Relaxed structures: BaCaZnBi2

In BaCaZnBi2, a fraction x of the Bi atoms was replaced by As. Every composition used one cell of 10 atoms with 4 of these sites, and the atoms and the lattice relaxed.

BaCaZnBi2 (Cmc21), relaxed in HISS:
{"group": "Cmc2_1", "cell": {"a": 4.751, "b": 18.629, "c": 7.537}, "sites": [["Ba", "4a", 0, 0.2012, 0.5079], ["Bi", "4a", 0, 0.1588, 0.035], ["Bi", "4a", 0, 0.4396, 0.0158], ["Ca", "4a", 0, 0.016, 0.794], ["Zn", "4a", 0, 0.4114, 0.6371]]}

Ba2Ca2Zn2Bi3As (Cm), relaxed in PBEsol:
{"group": "Cm", "cell": {"a": 17.642, "b": 4.649, "c": 7.476, "beta": 91.28}, "sites": [["As", "2a", 0.3484, 0.5, 0.9429], ["Ba", "2a", 0.2186, 0, 0.0167], ["Ba", "2a", 0.2929, 0.5, 0.5322], ["Bi", "2a", 0.0665, 0.5, 0.9786], ["Bi", "2a", 0.1566, 0, 0.4654], ["Bi", "2a", 0.4315, 0, 0.4707], ["Ca", "2a", 0.0132, 0, 0.7047], ["Ca", "2a", 0.4778, 0.5, 0.1931], ["Zn", "2a", 0.0842, 0.5, 0.3578], ["Zn", "2a", 0.4104, 0, 0.858]]}

BaCaZnBiAs (Cmc21), relaxed in PBEsol:
{"group": "Cmc2_1", "cell": {"a": 4.498, "b": 16.72, "c": 7.704}, "sites": [["As", "4a", 0, 0.1474, 0.438], ["Ba", "4a", 0, 0.23, 0.0697], ["Bi", "4a", 0, 0.4222, 0.4657], ["Ca", "4a", 0, 0.021, 0.6895], ["Zn", "4a", 0, 0.4154, 0.8471]]}

BaCaZnBiAs (Cmc21), relaxed in HISS:
{"group": "Cmc2_1", "cell": {"a": 4.519, "b": 17.103, "c": 7.818}, "sites": [["As", "4a", 0, 0.15, 0.4367], ["Ba", "4a", 0, 0.224, 0.0601], ["Bi", "4a", 0, 0.428, 0.4725], ["Ca", "4a", 0, 0.025, 0.6901], ["Zn", "4a", 0, 0.4135, 0.8507]]}

Ba2Ca2Zn2BiAs3 (Cm), relaxed in PBEsol:
{"group": "Cm", "cell": {"a": 16.987, "b": 4.403, "c": 7.358, "beta": 90.87}, "sites": [["As", "2a", 0.0613, 0.5, 0.9845], ["As", "2a", 0.154, 0, 0.4404], ["As", "2a", 0.344, 0.5, 0.9502], ["Ba", "2a", 0.2104, 0, 0.0298], ["Ba", "2a", 0.2845, 0.5, 0.5337], ["Bi", "2a", 0.4342, 0, 0.4782], ["Ca", "2a", 0.0284, 0, 0.7056], ["Ca", "2a", 0.4797, 0.5, 0.1874], ["Zn", "2a", 0.0898, 0.5, 0.3411], ["Zn", "2a", 0.4137, 0, 0.8692]]}

BaCaZnAs2 (Cmc21), relaxed in HISS:
{"group": "Cmc2_1", "cell": {"a": 4.34, "b": 17.288, "c": 7.122}, "sites": [["As", "4a", 0, 0.1579, 0.4515], ["As", "4a", 0, 0.4445, 0.4921], ["Ba", "4a", 0, 0.2014, 0.0027], ["Ca", "4a", 0, 0.0238, 0.7021], ["Zn", "4a", 0, 0.411, 0.8618]]}
